Zr2SiN4 (Cc)

This crystal was modelled from Ge2SiN4 (Cc; itself made from Ge3N4 by substitution) by replacing Ge by Zr.

We optimised the atoms and lattice with plane-wave PBE in Quantum ESPRESSO, keeping the symmetry. For comparison we relaxed it with the machine-learned potential SevenNet-0.

Computing times, on virtual CPUs of a shared server
Method | k-points | One run
PBE (Quantum ESPRESSO) | 6×6×6 | 4.1 min on 8 CPUs
SevenNet-0 | n/a | under 1 s on 1 CPU
One run is the wall time to compute the 14-atom cell from scratch, at fixed geometry with those k-points, plus any analysis of its bands, orbitals and charges, which differs between methods.

The crystal is monoclinic (Cc). Its primitive cell in POSCAR format:
Zr2SiN4
1.0
-3.4248 -5.2748 -0.0081
-3.4248 5.2748 -0.0081
3.4028 0 -4.6918
N Si Zr
8 2 4
Direct
0.0962 0.0863 0.1156
0.0021 0.0415 0.5443
0.502 0.9516 0.3352
0.9249 0.4106 0.4041
0.4516 0.002 0.8352
0.9106 0.4249 0.9041
0.5863 0.5962 0.6156
0.5415 0.5021 0.0443
0.8461 0.2138 0.5725
0.7138 0.3461 0.0725
0.0443 0.8223 0.7481
0.6921 0.8662 0.0302
0.3223 0.5443 0.2481
0.3662 0.1921 0.5302

Si has 4 N at 1.74 to 1.82 Å.

Property | PBE | SevenNet-0
Band gap (eV) | 2.02 | n/a
Formation energy (eV/atom) | −1.272 | −1.268
Volume per atom (Å³) | 12.13 | 12.29
Bulk modulus (GPa) | n/a | 150

In PBE the gap is indirect; the valence edge is mainly N p; the conduction edge is mainly Zr d.

At 0 K, SevenNet-0 finds no imaginary vibration at the zone centre.